Relaxed structures: SiC

Films of SiC with (110) faces were cut to different thicknesses. Hydrogen caps every broken bond. The in-plane lattice was held at the bulk's, and all atoms relaxed.

The (110) surface of SiC (F-43m), 4.6 Å film, hydrogen-capped, relaxed in PBE:
10
Lattice="3.0969 0 0 0 4.3797 0 0 0 18.4972" pbc="T T F"
H 1.548 1.37 6.47
H 0 3.887 6.821
Si 1.548 2.21 7.717
C 0 3.268 7.734
Si 0 0.017 9.249
C 1.548 1.101 9.249
Si 1.548 2.21 10.78
C 0 3.268 10.763
H 0 3.887 11.676
H 1.548 1.37 12.027

The (110) surface of SiC (F-43m), 7.7 Å film, hydrogen-capped, relaxed in PBE:
14
Lattice="3.0969 0 0 0 4.3797 0 0 0 21.5939" pbc="T T F"
H 1.548 1.37 6.467
H 0 3.887 6.825
Si 1.548 2.206 7.716
C 0 3.264 7.735
C 1.548 1.099 9.248
Si 0 0.009 9.251
Si 1.548 2.197 10.797
C 0 3.291 10.797
Si 0 0.009 12.342
C 1.548 1.099 12.346
Si 1.548 2.206 13.877
C 0 3.264 13.859
H 0 3.887 14.769
H 1.548 1.37 15.127

The (110) surface of SiC (F-43m), 10.8 Å film, hydrogen-capped, relaxed in PBE:
18
Lattice="3.0969 0 0 0 4.3797 0 0 0 24.6906" pbc="T T F"
H 1.548 1.37 6.465
H 0 3.887 6.826
Si 1.548 2.205 7.716
C 0 3.262 7.735
C 1.548 1.097 9.247
Si 0 0.008 9.252
Si 1.548 2.195 10.797
C 0 3.289 10.797
Si 0 0.003 12.345
C 1.548 1.099 12.345
Si 1.548 2.195 13.894
C 0 3.289 13.893
Si 0 0.008 15.439
C 1.548 1.097 15.444
Si 1.548 2.205 16.975
C 0 3.262 16.955
H 0 3.887 17.865
H 1.548 1.37 18.225

The (110) surface of SiC (F-43m), 13.9 Å film, hydrogen-capped, relaxed in PBE:
22
Lattice="3.0969 0 0 0 4.3797 0 0 0 27.7873" pbc="T T F"
H 1.548 1.37 6.465
H 0 3.886 6.826
Si 1.548 2.204 7.716
C 0 3.262 7.735
C 1.548 1.097 9.246
Si 0 0.007 9.252
Si 1.548 2.194 10.797
C 0 3.288 10.798
Si 0 0.003 12.346
C 1.548 1.098 12.345
Si 1.548 2.193 13.894
C 0 3.288 13.894
Si 0 0.003 15.442
C 1.548 1.098 15.443
Si 1.548 2.194 16.991
C 0 3.288 16.99
Si 0 0.007 18.535
C 1.548 1.097 18.541
Si 1.548 2.204 20.072
C 0 3.262 20.052
H 0 3.886 20.962
H 1.548 1.37 21.322
